Computed properties of TiWAl2 (Pmmm)

TiWAl2 was built from TiTaAl2 (Pmmm; itself made from TiAl by substitution) by replacing Ta by W.

PBEsol: plane-wave DFT (VASP), gave the structure
PET-OMat-S: machine-learned potential, relaxed for itself
r2SCAN: meta-GGA DFT (GPAW), at the PBEsol geometry

Computing times, on virtual CPUs of a shared server
Method | k-points | One run
PBEsol (VASP) | 13×9×7 | not given
r2SCAN (GPAW) | 13×9×7 | 2.5 min on 4 CPUs
PET-OMat-S | n/a | under 1 s on 1 CPU
One run is the wall time to compute the 4-atom cell from scratch, at fixed geometry with those k-points, plus any analysis of its bands, orbitals and charges, which differs between methods.

A machine-learned potential finds that this structure, once disturbed, distorts and gains at least 8 meV per atom. The density of states is a broadened average over interpolated bands, and can be 20% or more from the value at the Fermi level itself. The Fermi velocity is from interpolated bands, which at times puts it 10 to 20% too low.

The crystal is orthorhombic (Pmmm). Its primitive cell in JSON:
{"lattice_angstrom": [[2.7209, 0.0, 0.0], [0.0, 4.1107, 0.0], [0.0, 0.0, 5.4676]], "species": ["Al", "Al", "Ti", "W"], "fractional": [[0.0, 0.0, 0.745], [0.0, 0.0, 0.255], [0.5, 0.5, 0.0], [0.5, 0.5, 0.5]]}

Formation energy (eV/atom): PBEsol gives −0.223, PET-OMat-S gives −0.211
Volume per atom (Å³): PBEsol gives 15.29, PET-OMat-S gives 15.71
Density of states at E_F (states/eV per atom): PBEsol gives 0.52, r2SCAN gives 0.46
Highest phonon at Γ (cm⁻¹): PBEsol gives 362, PET-OMat-S gives 352
Mean Fermi velocity (10⁵ m/s): PBEsol gives 4.1, r2SCAN gives 4.5

It has no band gap in PBEsol, and the states at the Fermi level are mainly Ti d and W d. The force field EAM disagrees on the volume per atom, giving 17.41 Å³.

At 0 K, PBEsol finds no imaginary vibration at the zone centre, though PET-OMat-S finds it unstable, with imaginary vibration at the zone centre (down to 70i cm⁻¹).